Triclinic BaK2HfSe3S from first principles

This crystal was built from BaAg2HfSe4 (I222) by replacing 25% of the Se by S in an ordered pattern, then replacing Ag by K.

Method
Structure relaxed by PBEsol in our DFT code. Also run on that structure: the hybrid HSE06 (VASP). Relaxed separately: the machine-learned potential MACE-MPA-0.

Computing times, on virtual CPUs of a shared AMD EPYC server
Method | k-points | One run
PBEsol (our DFT code) | 4×5×5 | 97 s on 1 CPU
r2SCAN (our DFT code) | 4×5×5 | 74 s on 1 CPU
DD-RSH-CAM (our DFT code) | 3×3×3 | 3.2 min on 1 CPU
HSE06 (VASP) | 3×3×3 | not given
MACE-MPA-0 | n/a | under 1 s on 1 CPU
One run is the wall time to compute the 8-atom cell from scratch, at fixed geometry with those k-points, plus any analysis of its bands, orbitals and charges, which differs between methods. One run of DD-RSH-CAM (our DFT code) leaves out the run for its permittivity. Semilocal runs correct the energies, forces and stresses of HSE06 (VASP) for a coarse k-mesh, and a single run's time leaves them out.

An atom moved by 2.1 Å as the cell relaxed, so its bonds may not be those that it was built with. The cell's proportions changed by 43% as it relaxed. The formation energy's elemental references include the S8 molecule. The HSE06 k-mesh is coarse, which can put its gap about 0.05 eV off.

Structure
The crystal is triclinic (P1). Its primitive cell in POSCAR format:
BaK2HfSe3S
1.0
-3.1863 4.5542 3.3093
4.5426 -4.5003 4.289
3.1175 4.4429 -3.2584
S Se K Ba Hf
1 3 2 1 1
Direct
0.2437 0.0565 0.5932
0.5173 0.6771 0.4584
0.9065 0.4452 0.8396
0.6542 0.0645 0.1632
0.1637 0.0722 0.1063
0.4517 0.5523 0.8895
0.9566 0.5709 0.3975
0.6062 0.0613 0.5524

Stability
At 0 K, PBEsol finds no imaginary vibration at the zone centre.

Properties
Property | Method and value
Band gap (eV) | PBEsol gives 2.76, HSE06 gives 3.76
Formation energy (eV/atom) | PBEsol gives −1.495, MACE-MPA-0 gives −1.521
Volume per atom (Å³) | PBEsol gives 31.94, MACE-MPA-0 gives 33.99
Mean static permittivity | PBEsol gives 11.1
Bulk modulus (GPa) | PBEsol gives 23, MACE-MPA-0 gives 20
Harmonic-mean electron mass (m_e) | PBEsol gives 0.881, HSE06 gives 0.854

In PBEsol the gap is indirect; the valence edge is mainly Se p.